Crystal record: Zn5S4Te (I-4m2)

The starting structure is that of Zn5S4Se (I-4m2), with Se replaced by Te.

Method
Structure relaxed by PBEsol in a DFT program. Relaxed separately: the machine-learned potential PET-OMat-S and r2SCAN.

Computing times, on virtual CPUs of a shared Intel Xeon (Granite Rapids) server
Method | k-points | One run
PBEsol | 8×8×8 | 3.5 min on 1 CPU
r2SCAN | 8×8×8 | 3.9 min on 1 CPU
PET-OMat-S | n/a | under 1 s on 1 CPU
One run is the wall time to compute the 10-atom cell from scratch, at fixed geometry with those k-points, plus any analysis of its bands, orbitals and charges, which differs between methods.

Spin-orbit coupling is left out of the properties listed below, though the crystal holds Te. The formation energy's elemental references include the S8 molecule.

Structure
The crystal is tetragonal (I-4m2). Its primitive cell in extended XYZ format, in Å:
10
Lattice="-1.9503 1.9503 13.6654 1.9503 -1.9503 13.6654 1.9503 1.9503 -13.6654" pbc="T T T"
S 0 1.95 3.873
S 1.95 0 1.29
S 1.95 0 12.376
S 0 1.95 9.793
Zn 0 0 8.499
Zn 0 0 18.832
Zn 0 0 2.579
Zn 0 0 13.665
Zn 0 0 24.752
Te 1.95 0 6.833

Properties
Band gap (eV): PBEsol gives 1.02, r2SCAN gives 1.55
Formation energy (eV/atom): PBEsol gives −0.707, PET-OMat-S gives −0.714, r2SCAN gives −0.871
Volume per atom (Å³): PBEsol gives 20.79, PET-OMat-S gives 21.92, r2SCAN gives 21.20
Bulk modulus (GPa): PET-OMat-S gives 62
Harmonic-mean electron mass (m_e): PBEsol gives 0.146, r2SCAN gives 0.180
Harmonic-mean hole mass (m_e): PBEsol gives 0.45, r2SCAN gives 0.48

In PBEsol the gap is indirect; the valence edge is mainly Te p; the conduction edge is mainly Zn s and S s. The force field Stillinger-Weber disagrees on the bulk modulus, giving 88 GPa.

Stability
At 0 K, PET-OMat-S finds no imaginary vibration at the zone centre.